Orthorhombic Na2Be2AsP from first principles

Na2Be2AsP was derived from NaBeP (P4/nmm) by replacing 50% of the P by As in an ordered pattern.

We optimised the atoms and lattice with plane-wave r2SCAN in our DFT code, keeping the symmetry. We then ran the hybrid HSE06 (VASP) on the result. For comparison we relaxed it with PBEsol (our DFT code) and the machine-learned potential MACE-MPA-0.

Computing times, on virtual CPUs of a shared AMD EPYC server
Method | k-points | One run
r2SCAN (our DFT code) | 5×5×5 | 48 s on 1 CPU
PBEsol (our DFT code) | 5×5×5 | 28 s on 1 CPU
r2SCAN+D3(BJ)-ATM (our DFT code) | 5×5×5 | 24 s on 1 CPU
r2SCAN-L (VASP) | 5×5×5 | not given
DD-PBE0 (VASP) | 3×3×3 | not given
HSE06 (VASP) | 3×3×3 | not given
MACE-MPA-0 | n/a | 1 s on 1 CPU
One run is the wall time to compute the 12-atom cell from scratch, at fixed geometry with those k-points, plus any analysis of its bands, orbitals and charges, which differs between methods. One run of DD-PBE0 (VASP) leaves out the run for its permittivity.

The formation energy's elemental references include orthorhombic P.

Property | r2SCAN | HSE06 | PBEsol | MACE-MPA-0
Band gap (eV) | 1.82 | 2.06 | 1.33 | n/a
Formation energy (eV/atom) | −0.536 | n/a | −0.422 | −0.422
Volume per atom (Å³) | 16.48 | n/a | 16.32 | 16.68
Mean static permittivity | 12.4 | n/a | 13.3 | n/a
Bulk modulus (GPa) | n/a | n/a | 49 | 48
Harmonic-mean electron mass (m_e) | 0.506 | n/a | 0.496 | n/a
Harmonic-mean hole mass (m_e) | 0.35 | n/a | 0.32 | n/a
Long-wavelength refractive index | 2.64 | n/a | 2.83 | n/a
Shear modulus (GPa) | n/a | n/a | 35 | 31

In r2SCAN the gap is indirect; the valence edge is mainly As p and P p.

At 0 K, r2SCAN finds no imaginary vibration at the zone centre.

The crystal is orthorhombic, Imma (No. 74), with a = 5.403 Å, b = 5.415 Å, c = 13.523 Å. Its sites are Be 8g (1/4, 0.010, 1/4); Na 4e (0, 1/4, 0.5747), 4e (0, 1/4, 0.0745); P 4e (0, 1/4, 0.3423); As 4e (0, 3/4, 0.1517).